Relaxed structures: SnS2

In a sheet of SnS2, one S atom in 24 was replaced by Cl or Br. All runs used one cell of 36 atoms, in which the atoms and the in-plane lattice relaxed.

A sheet of SnS2, relaxed in PBE (GPAW):
36
Lattice="0 12.7979 0 -11.0833 -6.3989 0 0 0 15.9603" pbc="T T F"
S -9.236 -3.199 6.503
S -5.542 -3.199 6.503
S -7.389 0 6.503
S -3.694 0 6.503
S 0 0 6.503
S -9.236 3.199 6.503
S -5.542 3.199 6.503
S -1.847 3.199 6.503
S -7.389 6.399 6.503
S -3.694 6.399 6.503
S 0 6.399 6.503
S -1.847 9.598 6.503
Sn -9.236 -5.332 7.981
Sn -7.389 -2.133 7.981
Sn -3.694 -2.133 7.981
Sn -9.236 1.066 7.981
Sn -5.542 1.066 7.981
Sn -1.847 1.066 7.981
Sn -7.389 4.266 7.981
Sn -3.694 4.266 7.981
Sn 0 4.266 7.981
Sn -5.542 7.465 7.981
Sn -1.847 7.465 7.981
Sn 0 10.665 7.981
S -7.389 -4.266 9.459
S -9.236 -1.066 9.459
S -5.542 -1.066 9.459
S -1.847 -1.066 9.459
S -7.389 2.133 9.459
S -3.694 2.133 9.459
S 0 2.133 9.459
S -9.236 5.332 9.459
S -5.542 5.332 9.459
S -1.847 5.332 9.459
S -3.694 8.532 9.459
S 0 8.532 9.459

A sheet of SnS2, relaxed in PBEsol+D3 (SIESTA):
36
Lattice="0 12.6823 0 -10.9832 -6.3412 0 0 0 15.9603" pbc="T T F"
S -9.153 -3.171 6.484
S -5.492 -3.171 6.484
S -7.322 0 6.484
S -3.661 0 6.484
S 0 0 6.484
S -9.153 3.171 6.484
S -5.492 3.171 6.484
S -1.831 3.171 6.484
S -7.322 6.341 6.484
S -3.661 6.341 6.484
S 0 6.341 6.484
S -1.831 9.512 6.484
Sn -9.153 -5.284 7.981
Sn -7.322 -2.114 7.981
Sn -3.661 -2.114 7.981
Sn -9.153 1.057 7.981
Sn -5.492 1.057 7.981
Sn -1.831 1.057 7.981
Sn -7.322 4.227 7.981
Sn -3.661 4.227 7.981
Sn 0 4.227 7.981
Sn -5.492 7.398 7.981
Sn -1.831 7.398 7.981
Sn 0 10.569 7.981
S -7.322 -4.227 9.477
S -9.153 -1.057 9.477
S -5.492 -1.057 9.477
S -1.831 -1.057 9.477
S -7.322 2.114 9.477
S -3.661 2.114 9.477
S 0 2.114 9.477
S -9.153 5.284 9.477
S -5.492 5.284 9.477
S -1.831 5.284 9.477
S -3.661 8.455 9.477
S 0 8.455 9.477

Cl substituting for S in a sheet of SnS2, 1 in 24, relaxed in PBE (GPAW):
36
Lattice="0 12.8389 0 -11.1188 -6.4194 0 0 0 15.9603" pbc="T T F"
S -9.314 -3.238 6.542
S -7.431 0.002 6.505
S -3.758 -0.03 6.457
S 0 0.056 6.542
S -9.255 3.225 6.505
S -5.552 3.193 6.505
S -1.805 3.182 6.542
S -7.361 6.39 6.457
S -3.687 6.421 6.505
S 0 6.479 6.457
S -5.567 9.612 6.505
S -1.864 9.645 6.505
Sn -1.962 1.007 7.908
Sn 0 4.406 7.908
Sn -9.156 7.426 7.908
Sn -7.412 -2.14 8
Sn -9.26 1.094 7.983
Sn -5.583 1.062 7.983
Sn -7.394 4.263 7.983
Sn -3.706 4.28 8
Sn -5.536 7.482 7.983
Sn -1.858 7.514 7.983
Sn -3.725 10.682 7.983
Sn 0 10.699 8
S -9.301 -1.068 9.457
S -5.555 -1.068 9.47
S -1.873 -1.04 9.457
S -7.413 2.14 9.475
S -3.69 2.108 9.457
S -9.246 5.38 9.457
S -5.563 5.352 9.47
S -1.817 5.351 9.457
S -7.429 8.527 9.457
S -3.706 8.559 9.475
S 0 8.555 9.47
Cl 0 2.14 9.554

Cl substituting for S in a sheet of SnS2, 1 in 24, relaxed in r2SCAN (VASP):
36
Lattice="0 12.7487 0 -11.0407 -6.3744 0 0 0 15.9603" pbc="T T F"
S -7.379 0 6.521
S -3.731 -0.029 6.473
S -9.191 3.204 6.521
S -5.511 3.171 6.521
S -7.309 6.345 6.473
S -3.661 6.374 6.521
S 0 6.433 6.473
S -5.53 9.545 6.521
S -1.85 9.578 6.521
S -9.246 -3.213 6.557
S 0 0.053 6.557
S -1.795 3.161 6.557
Sn -1.946 1.001 7.907
Sn 0 4.372 7.907
Sn -9.094 7.375 7.907
Sn -7.36 -2.125 8.001
Sn -9.195 1.086 7.983
Sn -5.543 1.055 7.983
Sn -7.343 4.233 7.983
Sn -3.681 4.25 8.001
Sn -5.497 7.43 7.983
Sn -1.845 7.46 7.983
Sn -3.698 10.608 7.983
Sn 0 10.624 8.001
S -9.235 -1.064 9.441
S -1.856 -1.032 9.441
S -3.662 2.096 9.441
S -9.185 5.343 9.441
S -1.805 5.31 9.441
S -7.379 8.47 9.441
S -5.517 -1.061 9.455
S -7.36 2.125 9.459
Cl 0 2.125 9.531
S -5.523 5.314 9.455
S -3.68 8.499 9.459
S 0 8.496 9.455

Cl substituting for S in a sheet of SnS2, 1 in 24, relaxed in PBEsol+D3 (SIESTA):
36
Lattice="0 12.7185 0 -11.0146 -6.3593 0 0 0 15.9603" pbc="T T F"
S -3.728 -0.032 6.441
S -7.287 6.327 6.441
S 0 6.424 6.441
S -9.217 -3.202 6.516
S -7.361 0.002 6.49
S 0 0.044 6.516
S -9.168 3.194 6.49
S -5.5 3.163 6.49
S -1.797 3.158 6.516
S -3.654 6.361 6.49
S -5.515 9.523 6.49
S -1.846 9.554 6.49
Sn -1.942 0.999 7.903
Sn 0 4.362 7.903
Sn -9.073 7.358 7.903
Sn -7.34 -2.118 7.998
Sn -9.174 1.082 7.988
Sn -5.529 1.053 7.988
Sn -7.327 4.224 7.988
Sn -3.674 4.241 7.998
Sn -5.486 7.413 7.988
Sn -1.841 7.441 7.988
Sn -3.688 10.583 7.988
Sn 0 10.596 7.998
S -9.211 -1.065 9.475
S -5.505 -1.058 9.492
S -1.848 -1.029 9.475
S -7.343 2.12 9.498
S -3.651 2.094 9.475
Cl 0 2.12 9.541
S -9.167 5.33 9.475
S -5.51 5.301 9.492
S -1.803 5.294 9.475
S -7.364 8.453 9.475
S -3.672 8.479 9.498
S 0 8.476 9.492

Br substituting for S in a sheet of SnS2, 1 in 24, relaxed in PBE (GPAW):
36
Lattice="0 12.8557 0 -11.1333 -6.4278 0 0 0 15.9603" pbc="T T F"
S -5.586 -3.225 6.491
S -7.442 -0.011 6.491
S -3.756 -0.026 6.453
S -9.278 3.237 6.491
S -5.547 3.202 6.491
S -7.378 6.402 6.453
S -3.691 6.416 6.491
S 0 6.479 6.453
S -1.856 9.665 6.491
S -9.323 -3.24 6.562
S 0 0.052 6.562
S -1.81 3.188 6.562
Sn -1.973 1.003 7.929
Sn 0 4.421 7.929
Sn -9.16 7.431 7.929
Sn -7.42 -2.142 7.993
Sn -9.271 1.1 7.965
Sn -5.595 1.063 7.965
Sn -7.401 4.265 7.965
Sn -3.713 4.286 7.993
Sn -5.538 7.491 7.965
Sn -1.862 7.528 7.965
Sn -3.733 10.693 7.965
Sn 0 10.711 7.993
S -9.29 -1.052 9.453
S -5.57 -1.073 9.454
S -1.878 -1.07 9.453
S -7.422 2.143 9.456
S -3.722 2.122 9.453
S -9.255 5.358 9.453
S -5.564 5.355 9.454
S -1.843 5.376 9.453
S -7.412 8.55 9.453
S -3.711 8.57 9.456
S 0 8.574 9.454
Br 0 2.143 9.768

Br substituting for S in a sheet of SnS2, 1 in 24, relaxed in PBEsol+D3 (SIESTA):
36
Lattice="0 12.7331 0 -11.0272 -6.3666 0 0 0 15.9603" pbc="T T F"
S -3.725 -0.028 6.436
S -7.303 6.338 6.436
S 0 6.423 6.436
S -9.221 -3.201 6.533
S -5.537 -3.192 6.477
S -7.371 -0.016 6.477
S 0 0.036 6.533
S -9.193 3.208 6.477
S -5.49 3.174 6.477
S -1.806 3.165 6.533
S -3.656 6.351 6.477
S -1.834 9.575 6.477
Sn -1.951 0.996 7.921
Sn 0 4.375 7.921
Sn -9.076 7.362 7.921
Sn -7.348 -2.12 7.994
Sn -9.183 1.088 7.971
Sn -5.54 1.053 7.971
Sn -7.331 4.226 7.971
Sn -3.679 4.246 7.994
Sn -5.487 7.42 7.971
Sn -1.844 7.454 7.971
Sn -3.696 10.592 7.971
Sn 0 10.607 7.994
S -9.196 -1.05 9.472
S -5.52 -1.065 9.478
S -1.851 -1.06 9.472
S -7.351 2.122 9.48
S -3.682 2.11 9.472
S -9.176 5.306 9.472
S -5.507 5.302 9.478
S -1.831 5.316 9.472
S -7.346 8.477 9.472
S -3.676 8.489 9.48
S 0 8.496 9.478
Br 0 2.122 9.741
